Crystal record: LaMn2Co3 (P6/mmm)

This crystal was derived from LaMn2Ni3 (P6/mmm) by replacing Ni by Co.

Structure relaxed by PBEsol in the program VASP. Relaxed separately: the machine-learned potential MACE-MPA-0.

Computing times, on virtual CPUs of a shared server
Method | k-points | One run
PBEsol (VASP) | 8×8×9 | 3 min on 2 CPUs
MACE-MPA-0 | n/a | under 1 s on 1 CPU
One run is the wall time to compute the 6-atom cell from scratch, at fixed geometry with those k-points, plus any analysis of its bands, orbitals and charges, which differs between methods.

The density of states is a broadened average over interpolated bands, and can be 20% or more from the value at the Fermi level itself. The formation energy's elemental references include antiferromagnetic fcc Mn. Bulk LaMn2Co3 was computed with parallel spins. At its relaxed geometry under PBEsol, one antiparallel start ends about 20 meV per magnetic atom higher, and no other order was tried.

Property | PBEsol | MACE-MPA-0
Formation energy (eV/atom) | 0.050 | −0.027
Spin moment per atom (μB) | 1.13 | n/a
Volume per atom (Å³) | 14.11 | 15.24
Bulk modulus (GPa) | n/a | 110
Density of states at E_F (states/eV per atom) | 1.13 | n/a

It has no band gap in PBEsol, and the states at the Fermi level are mainly Co d and Mn d. In Quantum ESPRESSO, PBEsol gives a spin moment per atom of 1.26 μB.

At 0 K, MACE-MPA-0 finds no imaginary vibration in a supercell of 48 atoms. In PBEsol it is unstable against its elements.

{"space_group": "P6/mmm (No. 191)", "abc_angstrom": [5.081, 5.081, 3.787], "angles": [90, 90, 120], "sites": [["Mn", "2c", 0.3333, 0.6667, 0], ["Co", "3g", 0, 0.5, 0.5], ["La", "1a", 0, 0, 0]]}